TiNb3C2N2 (P4/mmm)

The starting structure is that of NbN (Fm-3m), with 1/4 of the Nb replaced by Ti and 1/2 of the N replaced by C in one ordered arrangement.

How was it computed?
Structure relaxed by r2SCAN in our DFT code. Relaxed separately: PBEsol (our DFT code) and the machine-learned potential PET-OMat-S.

Computing times, on virtual CPUs of a shared AMD EPYC server
Method | k-points | One run
r2SCAN (our DFT code) | 8×8×8 | 36 s on 1 CPU
r2SCAN (VASP) | 8×8×8 | not given
PBEsol (our DFT code) | 8×8×8 | 25 s on 1 CPU
r2SCAN+SOC (our DFT code) | 8×8×8 | 73 s on 1 CPU
r2SCAN-L (VASP) | 8×8×8 | not given
HSE06 (our DFT code) | 7×7×7 | 63 s on 4 CPUs
PET-OMat-S | n/a | under 1 s on 1 CPU
One run is the wall time to compute the 8-atom cell from scratch, at fixed geometry with those k-points, plus any analysis of its bands, orbitals and charges, which differs between methods.

The formation energy's elemental references include diamond-cubic C. The density of states is a broadened average over interpolated bands, and can be 20% or more from the value at the Fermi level itself.

What does the calculation predict?
Formation energy (eV/atom): r2SCAN gives −1.061, PBEsol gives −1.041, PET-OMat-S gives −0.872
Volume per atom (Å³): r2SCAN gives 10.71, PBEsol gives 10.49, PET-OMat-S gives 10.94
Bulk modulus (GPa): PBEsol gives 318, PET-OMat-S gives 279
Density of states at E_F (states/eV per atom): r2SCAN gives 0.37, PBEsol gives 0.37
Shear modulus (GPa): PBEsol gives 200, PET-OMat-S gives 149
Debye temperature from elasticity (K): PBEsol gives 779, PET-OMat-S gives 680

It has no band gap in r2SCAN. It has none in HSE06 either.

What is known of its stability?
At 0 K, PBEsol finds no imaginary vibration at the zone centre, though PET-OMat-S finds it unstable, with imaginary vibration at the zone centre (down to 101i cm⁻¹).

Where are the atoms?
The crystal is tetragonal (P4/mmm). Its primitive cell in fractional coordinates:
a, b, c = 4.404, 4.404, 4.419 Å; α, β, γ = 90°, 90°, 90°
C 0 0.5 0.5
C 0.5 0 0.5
N 0 0 0
N 0.5 0.5 0
Ti 0.5 0.5 0.5
Nb 0.5 0 0
Nb 0 0 0.5
Nb 0 0.5 0